Relaxed structures: InSbSe4

In InSbSe4, one Se atom in 16 (next to 2 In, 1 Sb and 1 Se) was replaced by S or Br. All runs used one cell of 24 atoms, in which the atoms and the lattice relaxed.

InSbSe4 (P2/m), relaxed in SCAN+rVV10 (VASP):
{"group": "P2/m", "cell": {"a": 5.663, "b": 3.912, "c": 6.875, "beta": 97.95}, "sites": [["In", "1a", 0, 0, 0], ["Sb", "1f", 0, 0.5, 0.5], ["Se", "2m", 0.2736, 0, 0.3483], ["Se", "2n", 0.2928, 0.5, 0.8608]]}

InSbSe4 (P2/m), relaxed in LDA (CP2K):
{"group": "P2/m", "cell": {"a": 5.201, "b": 3.937, "c": 6.881, "beta": 92.24}, "sites": [["In", "1a", 0, 0, 0], ["Sb", "1f", 0, 0.5, 0.5], ["Se", "2m", 0.301, 0, 0.3337], ["Se", "2n", 0.3057, 0.5, 0.8432]]}

S substituting for Se (next to 2 In, 1 Sb and 1 Se) in InSbSe4 (P2/m), 1 in 16, relaxed in rVV10 (our DFT code):
24
Lattice="-5.281 0 6.7913 5.6957 0 7.3019 5.4883 8.0312 0.2553" pbc="T T T"
In 0.048 0.058 0.047
S 1.502 2.008 1.215
Se 3.981 3.99 2.562
Se 3.949 8.012 2.582
Sb 0.081 2.008 3.49
Sb 5.589 6.007 3.781
Se 1.726 0.024 4.687
Se 1.726 3.992 4.687
Se -1.457 2.008 5.88
Se 4.05 2.008 6.171
Se 4.034 5.988 6.171
In 0.198 0.004 7.014
In 0.198 4.011 7.014
In 5.744 3.958 7.349
Se 1.892 2.008 8.17
Se 1.883 6.031 8.173
Se 7.371 6.016 8.428
Se -1.3 0.025 9.353
Se 4.157 4.035 9.628
Sb 0.33 2.008 10.568
Sb 5.796 6.04 10.827
Se 1.956 0.004 11.804
Se 1.956 4.011 11.804
Se 4.242 6.058 13.218

S substituting for Se (next to 2 In, 1 Sb and 1 Se) in InSbSe4 (P2/m), 1 in 16, relaxed in LDA (CP2K):
24
Lattice="-5.1645 0 6.7139 5.2564 0 6.9748 5.2105 7.8377 0.1305" pbc="T T T"
In 0.038 0.056 0.035
S 1.448 1.959 1.16
Se 3.668 3.895 2.36
Se 3.646 7.823 2.374
Sb 0.01 1.959 3.397
Sb 5.229 5.861 3.554
Se 1.597 0.007 4.576
Se 1.597 3.912 4.576
Se -1.549 1.959 5.708
Se 3.673 1.959 5.848
Se 3.665 5.847 5.862
In 0.046 3.92 6.826
In 5.295 3.863 7.01
In 5.256 7.836 6.956
Se 1.658 1.959 7.955
Se 1.647 5.887 7.96
Se 6.858 5.87 8.09
Se -1.496 0.024 9.074
Se 3.692 3.933 9.218
Sb 0.084 1.959 10.265
Sb 5.275 5.896 10.399
Se 1.664 0.004 11.472
Se 1.664 3.915 11.472
Se 3.711 5.909 12.706

Br substituting for Se (next to 2 In, 1 Sb and 1 Se) in InSbSe4 (P2/m), 1 in 16, relaxed in rVV10 (our DFT code):
24
Lattice="-5.7207 0 6.8735 5.7372 0 7.0508 5.7289 7.9829 0.0886" pbc="T T T"
Br 1.634 1.996 1.114
Se 4.169 3.985 2.397
Se 4.104 7.97 2.391
Sb -0.102 1.996 3.628
Sb 5.756 5.997 3.565
Se 1.645 0.013 4.648
Se 1.645 3.979 4.648
Se -1.604 1.996 5.827
Se 4.129 1.996 5.888
Se 4.072 6.05 5.854
In 0.068 4.005 6.975
In 5.613 4.068 7.002
In 11.342 7.906 7.09
In 5.797 7.97 7.064
Se 1.682 1.996 8.138
Se 1.647 6.049 8.113
Se 7.376 5.925 8.201
Se -1.552 0.006 9.271
Se 4.112 4.004 9.353
Sb 0.049 1.996 10.441
Sb 5.764 5.977 10.527
Se 1.623 0.005 11.646
Se 1.623 3.986 11.646
Se 4.081 5.924 12.816

Br substituting for Se (next to 2 In, 1 Sb and 1 Se) in InSbSe4 (P2/m), 1 in 16, relaxed in r2SCAN+D3(BJ) (our DFT code) (doubtful: it relaxed to a cell whose proportions differ from the given one's by over 8%):
24
Lattice="-6.3038 0 6.7058 6.0997 0 6.6936 6.2018 7.6369 -0.0061" pbc="T T T"
Br 1.682 1.909 1.091
Se -1.622 0.011 2.195
Se 4.583 3.832 2.26
Sb 6.162 5.75 3.342
Sb -0.195 1.909 3.521
Se 1.528 0.022 4.474
Se 1.528 3.797 4.474
Se 4.619 1.909 5.542
Se 4.526 5.767 5.477
Se -1.734 1.909 5.597
In 6.066 3.889 6.64
In -0.103 3.831 6.727
In 6.099 7.625 6.72
Se 1.452 1.909 7.873
Se 7.655 5.69 7.872
Se 1.453 5.766 7.878
Se 4.478 3.808 8.889
Se 4.481 7.624 8.96
Sb -0.119 1.909 10.041
Sb 6.06 5.705 10.041
Se 1.442 3.845 11.145
Se 7.644 7.61 11.139
Se 4.424 5.689 12.177
In 5.964 7.567 13.34

Br substituting for Se (next to 2 In, 1 Sb and 1 Se) in InSbSe4 (P2/m), 1 in 16, relaxed in SCAN+rVV10 (VASP) (doubtful: it relaxed to a cell whose proportions differ from the given one's by over 8%):
24
Lattice="-6.3154 0 6.7214 6.0966 0 6.6974 6.206 7.649 -0.012" pbc="T T T"
Br 1.701 1.912 1.09
Se -1.629 0.01 2.184
Se 4.577 3.837 2.257
Sb 6.159 5.759 3.342
Sb -0.215 1.912 3.53
Se 1.524 0.028 4.492
Se 1.524 3.796 4.492
Se 4.516 5.77 5.494
Se -1.761 1.912 5.61
Se 4.631 1.912 5.563
In 6.085 3.896 6.636
In -0.123 3.836 6.724
In 6.083 7.637 6.712
Se 1.436 1.912 7.871
Se 7.654 5.704 7.875
Se 1.448 5.769 7.887
Se 4.467 3.814 8.882
Se 4.467 7.637 8.966
Sb -0.128 1.912 10.055
Sb 6.05 5.714 10.051
Se 1.445 3.854 11.163
Se 7.651 7.619 11.151
Se 4.407 5.704 12.203
In 5.975 7.577 13.345

Br substituting for Se (next to 2 In, 1 Sb and 1 Se) in InSbSe4 (P2/m), 1 in 16, relaxed in HSE06+D3(BJ) (our DFT code) (doubtful: it relaxed to a cell whose proportions differ from the given one's by over 8%):
24
Lattice="-6.031 0 6.6073 5.8858 0 6.6423 5.9584 7.5321 0.0175" pbc="T T T"
Br 1.659 1.883 1.094
Se -1.606 0.003 2.175
Se 4.375 3.782 2.262
Sb 5.94 5.679 3.327
Sb -0.176 1.883 3.476
Se 1.542 0.025 4.422
Se 1.542 3.742 4.422
Se 4.309 5.694 5.433
Se -1.704 1.883 5.54
Se 4.396 1.883 5.492
In -0.065 3.776 6.648
In 5.838 3.839 6.591
In 5.893 7.522 6.665
Se 1.489 1.883 7.792
Se 7.446 5.607 7.806
Se 1.488 5.691 7.789
Se 4.28 3.763 8.817
Se 4.302 7.516 8.887
Sb -0.075 1.883 9.928
Sb 5.867 5.619 9.952
Se 1.472 3.788 11.02
Se 7.43 7.51 11.038
Se 4.236 5.604 12.058
In 5.766 7.459 13.216

Br substituting for Se (next to 2 In, 1 Sb and 1 Se) in InSbSe4 (P2/m), 1 in 16, relaxed in LDA (CP2K):
24
Lattice="-5.367 0 6.6791 5.494 0 6.9441 5.4305 7.7756 0.1325" pbc="T T T"
Br 1.58 1.944 1.078
Se 3.921 3.89 2.372
Se 3.868 7.77 2.383
Sb -0.037 1.944 3.531
Sb 5.483 5.84 3.536
Se 1.661 3.891 4.558
Se 7.091 7.773 4.691
Se -1.496 1.944 5.693
Se 3.886 1.944 5.831
Se 3.844 5.899 5.794
In 0.124 3.895 6.818
In 5.37 3.974 6.896
In 10.801 7.69 7.029
In 5.554 7.769 6.951
Se 1.686 5.885 7.924
Se 1.716 1.944 7.953
Se 7.117 5.779 8.057
Se 3.931 3.894 9.194
Se 3.984 7.773 9.184
Sb 0.113 1.944 10.219
Sb 5.546 5.823 10.347
Se 1.667 0.016 11.409
Se 1.667 3.872 11.409
Se 3.907 5.765 12.606
